Relaxed structures: BaSiO3

The amount of Lu in BaSiO3 was varied, by putting it in place of one Ba atom in cells of 40 and 20 atoms. In each cell the atoms and the lattice relaxed.

BaSiO3 (P212121), relaxed in r2SCAN+SOC:
{"group": "P2_12_12_1", "cell": {"a": 4.589, "b": 5.617, "c": 12.475}, "sites": [["Ba", "4a", 0.229, 0.1867, 0.1426], ["O", "4a", 0.1769, 0.2794, 0.5433], ["O", "4a", 0.2408, 0.0762, 0.904], ["O", "4a", 0.2437, 0.6141, 0.8329], ["Si", "4a", 0.1761, 0.8004, 0.9266]]}

Lu substituting for Ba in BaSiO3 (P212121), 12.5% Lu, relaxed in r2SCAN:
40
Lattice="-4.6177 5.4206 -0.1386 -4.6138 -5.4184 0.0911 4.6802 -0.2546 12.7465" pbc="T T T"
O -2.462 -0.614 0.201
O -7.137 -2.167 0.326
Si -1.313 -1.494 1.001
Si -5.849 -1.522 1.131
O -1.875 -2.858 1.663
Ba -3.953 1.292 1.659
O -5.06 -2.759 1.776
Lu -3.544 -4.356 2.005
O -0.532 -0.569 2.061
O -6.326 -0.389 2.179
O -3.576 -3.853 4.128
O -3.556 1.81 4.064
Ba -5.774 -1.919 4.488
Ba -1.128 -1.81 4.536
O -3.528 -0.736 5.066
Si -3.242 0.821 5.289
O 1.125 -0.799 5.388
Si -3.225 -4.648 5.476
O -1.618 0.936 5.657
O -1.614 -4.405 5.797
O -3.92 1.313 6.719
O 0.668 1.427 6.735
Si -0.969 1.512 7.091
Si -0.911 -3.882 7.222
O -1.275 3.076 7.188
O -1.162 -2.31 7.349
Ba -3.499 -1.249 8.064
Ba 1.184 -1.119 8.246
O -1.297 0.57 8.334
O -1.256 -4.797 8.482
O -2.836 -1.796 10.572
O 1.042 0.166 10.82
Ba -1.497 1.143 10.822
Ba -1.198 -4.017 10.944
O 1.095 -2.531 10.985
Si 1.06 -1.135 11.754
Si -3.443 -1.513 12.017
O -0.247 3.14 12.378
O -3.436 0.034 12.491
O -0.313 -0.975 12.704

Lu substituting for Ba in BaSiO3 (P212121), 12.5% Lu, relaxed in PBEsol:
40
Lattice="-4.5917 5.3963 -0.1314 -4.591 -5.3965 0.0954 4.6402 -0.2507 12.6526" pbc="T T T"
O -2.471 -0.583 0.22
O -7.126 -2.179 0.327
Si -1.317 -1.484 1.006
Si -5.829 -1.515 1.125
Ba -3.965 1.285 1.648
O -1.869 -2.859 1.67
O -5.036 -2.752 1.78
Lu -3.532 -4.339 2
O -0.505 -0.578 2.069
O -6.293 -0.372 2.179
O -3.555 1.805 4.028
O -3.569 -3.815 4.112
Ba -5.741 -1.917 4.46
Ba -1.122 -1.808 4.512
O -3.507 -0.756 5.062
Si -3.225 0.814 5.255
O 1.117 -0.815 5.356
Si -3.208 -4.633 5.451
O -1.585 0.939 5.599
O -1.582 -4.402 5.751
O -3.869 1.313 6.709
O 0.687 1.415 6.734
Si -0.966 1.505 7.062
Si -0.9 -3.87 7.193
O -1.264 3.079 7.166
O -1.159 -2.289 7.309
Ba -3.476 -1.24 7.986
Ba 1.169 -1.109 8.179
O -1.309 0.546 8.298
O -1.24 -4.796 8.458
O -2.856 -1.787 10.465
O 1.027 0.184 10.703
Ba -1.519 1.116 10.755
Ba -1.223 -3.965 10.864
O 1.09 -2.525 10.867
Si 1.042 -1.123 11.645
Si -3.463 -1.501 11.921
O -0.302 3.124 12.254
O -3.446 0.055 12.393
O -0.358 -0.962 12.573

Lu substituting for Ba in BaSiO3 (P212121), 12.5% Lu, relaxed in r2SCAN+SOC:
40
Lattice="-4.6162 5.4193 -0.1386 -4.6135 -5.4181 0.0907 4.6799 -0.2536 12.7456" pbc="T T T"
O -2.463 -0.616 0.2
O -7.134 -2.168 0.325
Si -1.313 -1.493 1.001
Si -5.848 -1.521 1.131
O -1.874 -2.857 1.663
Ba -3.95 1.29 1.661
O -5.058 -2.756 1.778
Lu -3.542 -4.355 2.004
O -0.534 -0.565 2.06
O -6.327 -0.389 2.178
O -3.577 -3.853 4.127
O -3.553 1.811 4.065
Ba -5.772 -1.921 4.486
Ba -1.127 -1.809 4.535
O -3.527 -0.735 5.062
Si -3.241 0.821 5.287
O 1.126 -0.8 5.387
Si -3.224 -4.649 5.475
O -1.617 0.934 5.656
O -1.613 -4.404 5.795
O -3.918 1.311 6.718
O 0.669 1.425 6.735
Si -0.968 1.511 7.09
Si -0.911 -3.882 7.221
O -1.274 3.076 7.186
O -1.161 -2.31 7.348
Ba -3.498 -1.25 8.063
Ba 1.184 -1.119 8.245
O -1.297 0.571 8.334
O -1.257 -4.796 8.481
O -2.836 -1.796 10.57
O 1.041 0.165 10.818
Ba -1.496 1.145 10.822
Ba -1.198 -4.018 10.942
O 1.092 -2.532 10.986
Si 1.059 -1.135 11.753
Si -3.441 -1.512 12.017
O -0.246 3.141 12.378
O -3.434 0.035 12.492
O -0.313 -0.973 12.704

Lu substituting for Ba in BaSiO3 (P212121), 12.5% Lu, relaxed in HSE06:
40
Lattice="-4.6202 5.4571 -0.1491 -4.6113 -5.4511 0.0785 4.7121 -0.2551 12.7824" pbc="T T T"
O -2.484 -0.656 0.229
O -7.126 -2.198 0.318
Si -1.306 -1.508 1.008
Si -5.845 -1.541 1.125
O -1.834 -2.882 1.679
Ba -3.967 1.278 1.663
O -5.041 -2.761 1.778
Lu -3.534 -4.384 1.994
O -0.542 -0.566 2.062
O -6.318 -0.41 2.176
O -3.607 -3.899 4.121
O -3.534 1.832 4.056
Ba -5.746 -1.934 4.48
Ba -1.077 -1.782 4.556
O -3.497 -0.721 5.009
Si -3.232 0.832 5.273
O 1.172 -0.788 5.413
Si -3.216 -4.664 5.472
O -1.618 0.957 5.675
O -1.615 -4.363 5.772
O -3.93 1.29 6.701
O 0.668 1.432 6.743
Si -0.963 1.531 7.105
Si -0.909 -3.89 7.21
O -1.252 3.097 7.208
O -1.119 -2.315 7.364
Ba -3.467 -1.245 8.08
Ba 1.217 -1.111 8.26
O -1.293 0.596 8.352
O -1.295 -4.807 8.453
O -2.823 -1.836 10.592
Ba -1.472 1.165 10.837
Ba -1.201 -4.012 10.89
O 1.083 0.136 10.859
O 1.121 -2.557 11.037
Si 1.09 -1.159 11.798
Si -3.39 -1.529 12.048
O -0.211 3.181 12.408
O -3.344 0.012 12.526
O -0.285 -0.985 12.739

Lu substituting for Ba in BaSiO3 (P212121), 25% Lu, relaxed in r2SCAN:
20
Lattice="4.6982 -0.2068 0.1702 -0.2528 5.6021 -0.1093 0.4705 -0.2475 12.4216" pbc="T T T"
O 1.793 3.558 0.595
Si 3.36 3.781 1.096
Lu 0.59 1.329 1.746
O 3.676 2.464 1.967
O 3.674 5.076 2.006
O 1.21 1.563 3.743
Ba 3.361 3.606 4.472
O 0.978 4.772 4.988
Si 1.496 0.749 5.103
O 3.108 0.955 5.448
O 0.721 1.476 6.361
Si 3.804 1.316 6.935
O 3.436 2.83 7.3
Ba 1.049 4.247 7.932
O 3.472 0.21 8.029
Ba 3.098 1.439 10.325
O 2.135 4.048 10.376
Si 1.545 4.287 11.827
O 4.677 3.569 12.116
O 1.975 0.204 12.46

Lu substituting for Ba in BaSiO3 (P212121), 25% Lu, relaxed in PBEsol:
20
Lattice="4.681 -0.2116 0.1544 -0.2593 5.5541 -0.1123 0.428 -0.255 12.3936" pbc="T T T"
O 1.732 3.482 0.597
Si 3.314 3.726 1.082
Lu 0.592 1.327 1.735
O 3.625 2.408 1.969
O 3.652 5.028 1.983
O 1.184 1.567 3.738
Ba 3.339 3.571 4.429
O 0.966 4.701 4.965
Si 1.481 0.735 5.094
O 3.107 0.932 5.425
O 0.731 1.447 6.39
Si 3.781 1.345 6.918
O 3.443 2.898 7.183
Ba 1.097 4.202 7.865
O 3.405 0.299 8.068
O 2.061 3.95 10.324
Ba 3.07 1.401 10.359
Si 1.454 4.206 11.775
O 4.562 3.474 12.045
O 1.903 0.178 12.411

Lu substituting for Ba in BaSiO3 (P212121), 25% Lu, relaxed in r2SCAN+SOC:
20
Lattice="4.6983 -0.2058 0.1711 -0.2517 5.6024 -0.1106 0.4731 -0.2502 12.4193" pbc="T T T"
O 1.795 3.559 0.594
Si 3.361 3.781 1.096
Lu 0.587 1.326 1.747
O 3.678 2.464 1.967
O 3.674 5.075 2.006
O 1.211 1.56 3.74
Ba 3.365 3.607 4.471
O 0.981 4.772 4.987
Si 1.497 0.748 5.101
O 3.109 0.956 5.446
O 0.722 1.477 6.358
Si 3.805 1.316 6.934
O 3.437 2.829 7.3
Ba 1.053 4.244 7.929
O 3.474 0.209 8.026
Ba 3.1 1.437 10.323
O 2.14 4.047 10.374
Si 1.549 4.285 11.825
O 4.682 3.567 12.114
O 1.977 0.203 12.46
